Relaxed structures: W3GeSi5

Films of W3GeSi5 with (010) faces were cut to different thicknesses. Each has the bulk's composition, and bare surfaces. Indices refer to the conventional cell of the ordered crystal (Imm2). On the tetragonal axes of the simpler crystal in which Si and Ge aren't told apart, (010) is of the type {100}. The in-plane lattice was held at the bulk's, and all atoms relaxed.

The (010) surface of W3GeSi5 (Imm2), 4.9 Å film, relaxed in PBE (GPAW):
9
Lattice="3.2506 0 0 0 7.9373 0 0 0 16.32" pbc="T T F"
Si 1.625 6.691 6.439
Si 1.625 1.301 6.518
W 1.625 3.917 6.924
W 0 0.015 8.16
Si 0 2.427 8.16
Ge 0 5.49 8.16
W 1.625 3.917 9.396
Si 1.625 1.301 9.802
Si 1.625 6.691 9.881

The (010) surface of W3GeSi5 (Imm2), 9.8 Å film, relaxed in PBE (GPAW):
18
Lattice="3.2506 0 0 0 7.9373 0 0 0 21.2006" pbc="T T F"
Si 1.625 6.609 6.504
Si 1.625 1.374 6.585
W 1.625 3.914 6.678
Si 0 2.615 8.13
Ge 0 5.317 8.118
W 0 0.018 8.193
Si 1.625 1.323 9.783
W 1.625 3.953 9.829
Si 1.625 6.626 9.81
Si 0 2.658 11.391
Si 0 5.292 11.417
W 0 7.922 11.372
W 1.625 3.987 13.008
Ge 1.625 1.348 13.083
Si 1.625 6.584 13.071
W 0 7.883 14.523
Si 0 5.343 14.616
Si 0 2.64 14.697

The (010) surface of W3GeSi5 (Imm2), 14.6 Å film, relaxed in PBE (GPAW):
27
Lattice="3.2506 0 0 0 7.9373 0 0 0 26.0812" pbc="T T F"
Si 1.625 6.642 6.497
Si 1.625 1.35 6.579
W 1.625 3.906 6.683
Si 0 2.607 8.122
Ge 0 5.322 8.106
W 0 0.017 8.216
Si 1.625 1.323 9.788
W 1.625 3.953 9.832
Si 1.625 6.626 9.815
Si 0 2.672 11.379
Si 0 5.282 11.411
W 0 7.917 11.402
Ge 1.625 1.328 13.041
W 1.625 3.991 13.041
Si 1.625 6.603 13.041
Si 0 2.672 14.702
Si 0 5.282 14.67
W 0 7.917 14.679
W 1.625 3.953 16.249
Si 1.625 1.323 16.293
Si 1.625 6.626 16.266
W 0 0.017 17.866
Si 0 2.607 17.959
Ge 0 5.322 17.975
W 1.625 3.906 19.399
Si 1.625 1.35 19.502
Si 1.625 6.642 19.584

The (010) surface of W3GeSi5 (Imm2), 19.5 Å film, relaxed in PBE (GPAW):
36
Lattice="3.2506 0 0 0 7.9373 0 0 0 30.9618" pbc="T T F"
Si 1.625 6.644 6.499
Si 1.625 1.348 6.58
W 1.625 3.906 6.679
Si 0 2.608 8.119
Ge 0 5.32 8.102
W 0 0.016 8.215
Si 1.625 1.323 9.785
W 1.625 3.953 9.835
Si 1.625 6.626 9.812
Si 0 2.674 11.378
Si 0 5.279 11.409
W 0 7.916 11.405
Ge 1.625 1.326 13.035
W 1.625 3.991 13.05
Si 1.625 6.603 13.032
Si 0 2.674 14.702
Si 0 5.282 14.667
W 0 7.916 14.687
Si 1.625 1.313 16.295
W 1.625 3.948 16.275
Si 1.625 6.643 16.26
W 0 0.022 17.912
Si 0 2.634 17.93
Ge 0 5.295 17.927
Si 1.625 1.31 19.553
W 1.625 3.947 19.557
Si 1.625 6.643 19.584
Si 0 2.657 21.15
W 0 7.922 21.127
Si 0 5.291 21.177
W 1.625 3.985 22.746
Si 1.625 6.577 22.843
Ge 1.625 1.351 22.859
W 0 7.874 24.283
Si 0 5.317 24.382
Si 0 2.675 24.463
